Trigonal LaCu2Ga from first principles

LaCu2Ga was derived from LaNi2Ga (R-3m) by replacing Ni by Cu.

How was it computed?
The geometry is from r2SCAN (our DFT code, 500 eV cutoff) under symmetry constraints. Single-point runs followed with RPA@r2SCAN (VASP). Values from the hybrid HSE06 (our DFT code) and PBEsol (our DFT code) follow a separate relaxation.

Computing times, on virtual CPUs of a shared AMD EPYC server
Method | k-points | One run
r2SCAN (our DFT code) | 10×10×10 | 38 s on 1 CPU
PBEsol (our DFT code) | 10×10×10 | 20 s on 1 CPU
TPSS (VASP) | 10×10×10 | not given
r2SCAN-L (VASP) | 10×10×10 | not given
HSE06 (our DFT code) | 8×8×8 | 31 s on 4 CPUs
RPA@r2SCAN (VASP) | n/a | not given
One run is the wall time to compute the 4-atom cell from scratch, at fixed geometry with those k-points, plus any analysis of its bands, orbitals and charges, which differs between methods. The RPA's time for a cell covers about twenty starts of its program, on the primitive cell and several k-meshes, which count as one run.

The RPA's numerical error is about 5 meV per atom in a crystal with a clear gap and 15 in one without, or at times three times that, so it doesn't resolve smaller differences. HSE06 tends to make a metal's bands too wide and its moments too large, so a GGA is often nearer to measurement. The density of states is a broadened average over interpolated bands, and can be 20% or more from the value at the Fermi level itself.

Where are the atoms?
The crystal is trigonal (R-3m). Its primitive cell in extended XYZ format, in Å:
4
Lattice="4.2281 0 0 -2.1141 -3.6616 0 0 2.4411 -5.0364" pbc="T T T"
Cu 2.114 -1.221 -2.053
Cu 0 0 -2.984
Ga 2.114 1.221 -2.518
La 0 0 0

What does the calculation predict?
Property | Method and value
Formation energy (eV/atom) | r2SCAN gives −0.357, HSE06 gives −0.378, PBEsol gives −0.324, RPA@r2SCAN gives −0.326
Volume per atom (Å³) | r2SCAN gives 19.49, HSE06 gives 19.84, PBEsol gives 18.87
Bulk modulus (GPa) | HSE06 gives 73, PBEsol gives 82
Density of states at E_F (states/eV per atom) | r2SCAN gives 0.69, HSE06 gives 0.48, PBEsol gives 0.71
Shear modulus (GPa) | HSE06 gives 30, PBEsol gives 31
Debye temperature from elasticity (K) | HSE06 gives 255, PBEsol gives 256
Highest phonon at Γ (cm⁻¹) | r2SCAN gives 220, HSE06 gives 198, PBEsol gives 226

It has no band gap in r2SCAN, and the states at the Fermi level are mainly La d and Ga p. It has none in HSE06 either.

What is known of its stability?
At 0 K, r2SCAN finds no imaginary vibration at the zone centre.